Relaxed structures: C3S8

Hydrostatic pressure was applied to C3S8. The atoms and the lattice relaxed at each pressure.

C3S8 (P-1), relaxed in optB88-vdW (CP2K):
{"group": "P-1", "cell": {"a": 4.32, "b": 9.123, "c": 11.795, "alpha": 102.07, "beta": 96.42, "gamma": 92.78}, "sites": [["C", "2i", 0.2846, 0.1364, 0.2042], ["C", "2i", 0.3206, 0.2079, 0.32], ["C", "2i", 0.3551, 0.0317, 0.688], ["S", "2i", 0.0559, 0.1923, 0.0878], ["S", "2i", 0.132, 0.164, 0.6543], ["S", "2i", 0.1412, 0.3718, 0.3831], ["S", "2i", 0.1627, 0.5636, 0.1741], ["S", "2i", 0.3194, 0.3792, 0.0619], ["S", "2i", 0.3977, 0.5495, 0.3379], ["S", "2i", 0.4437, 0.8767, 0.5841], ["S", "2i", 0.4738, 0.9689, 0.1699]]}

C3S8 (P-1), at 1 GPa, relaxed in r2SCAN+D3(BJ) (our DFT code):
{"group": "P-1", "cell": {"a": 4.201, "b": 9.015, "c": 11.51, "alpha": 102.27, "beta": 95.59, "gamma": 93.21}, "sites": [["C", "2i", 0.2832, 0.1345, 0.2029], ["C", "2i", 0.3184, 0.2066, 0.3208], ["C", "2i", 0.3578, 0.0333, 0.6887], ["S", "2i", 0.0558, 0.1914, 0.0865], ["S", "2i", 0.1326, 0.1655, 0.6555], ["S", "2i", 0.1398, 0.3709, 0.3856], ["S", "2i", 0.1615, 0.5605, 0.1748], ["S", "2i", 0.3195, 0.3778, 0.0607], ["S", "2i", 0.3949, 0.5476, 0.3386], ["S", "2i", 0.4485, 0.8787, 0.5834], ["S", "2i", 0.471, 0.9667, 0.1685]]}

C3S8 (P-1), at 1 GPa, relaxed in rVV10 (our DFT code):
{"group": "P-1", "cell": {"a": 4.222, "b": 9.034, "c": 11.562, "alpha": 102.59, "beta": 95.92, "gamma": 93.23}, "sites": [["C", "2i", 0.2804, 0.1334, 0.2021], ["C", "2i", 0.3175, 0.2065, 0.3204], ["C", "2i", 0.3553, 0.0345, 0.6892], ["S", "2i", 0.0502, 0.1893, 0.0845], ["S", "2i", 0.1299, 0.1674, 0.6552], ["S", "2i", 0.1375, 0.3721, 0.3858], ["S", "2i", 0.1605, 0.5644, 0.1736], ["S", "2i", 0.3192, 0.378, 0.0582], ["S", "2i", 0.3991, 0.5516, 0.3396], ["S", "2i", 0.445, 0.8782, 0.583], ["S", "2i", 0.47, 0.9641, 0.167]]}

C3S8 (P-1), at 1 GPa, relaxed in optB88-vdW (CP2K):
{"group": "P-1", "cell": {"a": 4.198, "b": 9.046, "c": 11.597, "alpha": 102.56, "beta": 95.91, "gamma": 93.16}, "sites": [["C", "2i", 0.2788, 0.1335, 0.2027], ["C", "2i", 0.3155, 0.2066, 0.3205], ["C", "2i", 0.3551, 0.0344, 0.6884], ["S", "2i", 0.0461, 0.1899, 0.0856], ["S", "2i", 0.1275, 0.1672, 0.654], ["S", "2i", 0.1319, 0.3723, 0.3849], ["S", "2i", 0.1597, 0.5649, 0.1736], ["S", "2i", 0.3206, 0.3776, 0.0592], ["S", "2i", 0.4004, 0.5514, 0.3397], ["S", "2i", 0.4451, 0.8775, 0.5823], ["S", "2i", 0.4699, 0.9636, 0.1674]]}

C3S8 (P-1), at 2 GPa, relaxed in r2SCAN+D3(BJ) (our DFT code):
{"group": "P-1", "cell": {"a": 4.107, "b": 8.951, "c": 11.379, "alpha": 102.75, "beta": 95.25, "gamma": 93.53}, "sites": [["C", "2i", 0.2794, 0.1322, 0.2019], ["C", "2i", 0.3155, 0.2057, 0.3214], ["C", "2i", 0.3571, 0.0357, 0.6891], ["S", "2i", 0.0482, 0.1891, 0.085], ["S", "2i", 0.1291, 0.1683, 0.6552], ["S", "2i", 0.1331, 0.3715, 0.3869], ["S", "2i", 0.1595, 0.5615, 0.1744], ["S", "2i", 0.3205, 0.3764, 0.0585], ["S", "2i", 0.3971, 0.5492, 0.3397], ["S", "2i", 0.4485, 0.8795, 0.5821], ["S", "2i", 0.468, 0.9621, 0.1666]]}

C3S8 (P-1), at 2 GPa, relaxed in rVV10 (our DFT code):
{"group": "P-1", "cell": {"a": 4.134, "b": 8.981, "c": 11.427, "alpha": 102.96, "beta": 95.54, "gamma": 93.49}, "sites": [["C", "2i", 0.2774, 0.1317, 0.2013], ["C", "2i", 0.3144, 0.206, 0.321], ["C", "2i", 0.3545, 0.0359, 0.6893], ["S", "2i", 0.0435, 0.1879, 0.0834], ["S", "2i", 0.1258, 0.1691, 0.6548], ["S", "2i", 0.1309, 0.3726, 0.3871], ["S", "2i", 0.1592, 0.5653, 0.1733], ["S", "2i", 0.3211, 0.3768, 0.0564], ["S", "2i", 0.4016, 0.5529, 0.3408], ["S", "2i", 0.4457, 0.8784, 0.5815], ["S", "2i", 0.4684, 0.9607, 0.1654]]}

C3S8 (P-1), at 2 GPa, relaxed in optB88-vdW (CP2K):
{"group": "P-1", "cell": {"a": 4.112, "b": 8.99, "c": 11.466, "alpha": 102.93, "beta": 95.49, "gamma": 93.45}, "sites": [["C", "2i", 0.2755, 0.1313, 0.2017], ["C", "2i", 0.313, 0.2058, 0.321], ["C", "2i", 0.354, 0.0363, 0.6889], ["S", "2i", 0.0382, 0.1881, 0.0846], ["S", "2i", 0.1237, 0.1694, 0.6539], ["S", "2i", 0.1266, 0.3726, 0.3863], ["S", "2i", 0.1577, 0.5656, 0.1732], ["S", "2i", 0.3212, 0.3761, 0.0571], ["S", "2i", 0.4026, 0.5526, 0.3406], ["S", "2i", 0.4451, 0.8782, 0.5811], ["S", "2i", 0.4673, 0.9595, 0.1657]]}

C3S8 (P-1), at 3 GPa, relaxed in optB88-vdW (CP2K):
{"group": "P-1", "cell": {"a": 4.045, "b": 8.942, "c": 11.363, "alpha": 103.24, "beta": 95.21, "gamma": 93.69}, "sites": [["C", "2i", 0.2734, 0.1296, 0.201], ["C", "2i", 0.3112, 0.2051, 0.3213], ["C", "2i", 0.3532, 0.0376, 0.6891], ["S", "2i", 0.0324, 0.1869, 0.0839], ["S", "2i", 0.1206, 0.1711, 0.6536], ["S", "2i", 0.122, 0.3729, 0.3873], ["S", "2i", 0.1559, 0.5664, 0.173], ["S", "2i", 0.3218, 0.3752, 0.0556], ["S", "2i", 0.4048, 0.5537, 0.3414], ["S", "2i", 0.4452, 0.8785, 0.58], ["S", "2i", 0.4658, 0.9563, 0.1643]]}
